Relaxed structures: MgMn3Te4

One point defect at a time was put into MgMn3Te4: Mg vacancy; Mn-on-Mg antisite; Mn vacancy (site 1 of 2). The perfect cell has 32 atoms. Its lattice was held, and the atoms relaxed.

MgMn3Te4 (P-4m2), spin-polarized, relaxed in PBEsol (VASP):
{"group": "P-4m2", "cell": {"a": 4.39, "c": 12.473}, "sites": [["Mg", "1a", 0, 0, 0], ["Mn", "1d", 0, 0, 0.5], ["Mn", "2f", 0.5, 0.5, 0.2569], ["Te", "2g", 0, 0.5, 0.1362], ["Te", "2g", 0, 0.5, 0.6215]]}

A neutral Mg vacancy in MgMn3Te4 (P-4m2), 32-atom cell, spin-polarized, relaxed in PBEsol (VASP):
{"group": "I-4", "cell": {"a": 8.78, "c": 24.946}, "sites": [["Mg", "2b", 0, 0, 0.5], ["Mg", "4f", 0, 0.5, 0.5042], ["Mn", "2c", 0, 0.5, 0.25], ["Mn", "2d", 0, 0.5, 0.75], ["Mn", "4e", 0, 0, 0.2518], ["Mn", "8g", 0.2419, 0.2476, 0.8735], ["Mn", "8g", 0.2455, 0.7502, 0.8733], ["Te", "8g", 0.0002, 0.2529, 0.6878], ["Te", "8g", 0.0015, 0.2529, 0.4316], ["Te", "8g", 0.0016, 0.2488, 0.1897], ["Te", "8g", 0.0061, 0.7698, 0.9345]]}

A neutral Mn-on-Mg antisite in MgMn3Te4 (P-4m2), 32-atom cell, spin-polarized, relaxed in PBEsol (VASP):
{"group": "I-4", "cell": {"a": 8.78, "c": 24.946}, "sites": [["Mg", "2b", 0, 0, 0.5], ["Mg", "4f", 0, 0.5, 0.0002], ["Mn", "2a", 0, 0, 0], ["Mn", "2c", 0, 0.5, 0.25], ["Mn", "2d", 0, 0.5, 0.75], ["Mn", "4e", 0, 0, 0.2515], ["Mn", "8g", 0.2471, 0.2485, 0.8722], ["Mn", "8g", 0.2477, 0.7516, 0.8724], ["Te", "8g", 0.0001, 0.2487, 0.1896], ["Te", "8g", 0.0004, 0.2499, 0.4316], ["Te", "8g", 0.0005, 0.2518, 0.6881], ["Te", "8g", 0.0019, 0.7576, 0.9345]]}

A neutral Mn vacancy (site 1 of 2) in MgMn3Te4 (P-4m2), 32-atom cell, spin-polarized, relaxed in PBEsol (VASP):
31
Lattice="0 8.7798 0 8.7798 0 0 -4.3899 -4.3899 -12.473" pbc="T T T"
Te 0.003 -2.199 -10.779
Te 4.387 -2.191 -10.779
Te 0.011 2.19 -10.789
Te 4.379 2.2 -10.789
Mn -2.195 -2.195 -9.263
Mn -2.195 2.195 -9.268
Mn 2.195 2.195 -9.262
Mn 2.195 -2.195 -9.247
Te -2.198 -0.003 -7.72
Te 2.194 0.012 -7.705
Te -2.192 4.393 -7.72
Te 2.196 4.378 -7.705
Mn -0.008 -0.07 -6.16
Mn 4.383 0 -6.194
Mn 0.007 4.39 -6.194
Mn 4.398 4.459 -6.16
Te -0.028 2.175 -4.7
Te 4.418 2.215 -4.7
Te -0.04 6.511 -4.651
Te 4.43 6.659 -4.651
Mn 2.195 6.585 -3.297
Mn 2.195 2.195 -3.198
Mn 6.585 2.195 -3.118
Te 6.597 -0.076 -1.841
Te 6.573 4.466 -1.841
Te 2.199 -0.032 -1.722
Te 2.191 4.422 -1.722
Mg 4.467 0.006 -0.063
Mg 8.721 0.015 -0.058
Mg 4.449 4.375 -0.058
Mg 8.703 4.384 -0.063
